Computed properties of IrAl2 (I4/mmm)

This crystal was modelled from RuAl2 (I4/mmm) by replacing Ru by Ir.

Method
We optimised the atoms and lattice with plane-wave r2SCAN in VASP, keeping the symmetry. For comparison we relaxed it with PBEsol (VASP), the machine-learned potential MACE-MPA-0 and LDA (GPAW).

Computing times, on virtual CPUs of a shared Intel Xeon server
Method | k-points | One run
r2SCAN (VASP) | 11×11×11 | not given
r2SCAN (GPAW) | 11×11×11 | 4.4 min on 2 CPUs
PBEsol (VASP) | 11×11×11 | not given
LDA (GPAW) | 11×11×11 | 85 s on 2 CPUs
r2SCAN+rVV10 (VASP) | 11×11×11 | not given
MACE-MPA-0 | n/a | under 1 s on 1 CPU
One run is the wall time to compute the 3-atom cell from scratch, at fixed geometry with those k-points, plus any analysis of its bands, orbitals and charges, which differs between methods.

A machine-learned potential finds that this structure, once disturbed, distorts and gains at least 51 meV per atom. The Fermi velocity is from interpolated bands, which at times puts it 10 to 20% too low. The density of states is a broadened average over interpolated bands, and can be 20% or more from the value at the Fermi level itself.

Structure
The crystal is tetragonal (I4/mmm). Its primitive cell in POSCAR format:
IrAl2
1.0
0 -3.2425 0
-3.2425 0 0
1.6213 -1.6213 -4.0358
Al Ir
2 1
Direct
0.6619 0.3381 0.6762
0.3381 0.6619 0.3238
0 0 0

Stability
At 0 K, r2SCAN finds it unstable against strain, though LDA finds no imaginary vibration at the zone centre.

Properties
Property | Method and value
Formation energy (eV/atom) | r2SCAN gives −0.784, PBEsol gives −0.701, MACE-MPA-0 gives −0.706, LDA gives −0.690
Volume per atom (Å³) | r2SCAN gives 14.14, PBEsol gives 14.14, MACE-MPA-0 gives 14.32, LDA gives 13.86
Density of states at E_F (states/eV per atom) | r2SCAN gives 0.31, PBEsol gives 0.34, LDA gives 0.33
Highest phonon at Γ (cm⁻¹) | PBEsol gives 449, MACE-MPA-0 gives 437, LDA gives 453
Mean Fermi velocity (10⁵ m/s) | r2SCAN gives 5.7, PBEsol gives 5.3, LDA gives 5.5

It has no band gap in r2SCAN, and the states at the Fermi level are mainly Ir d.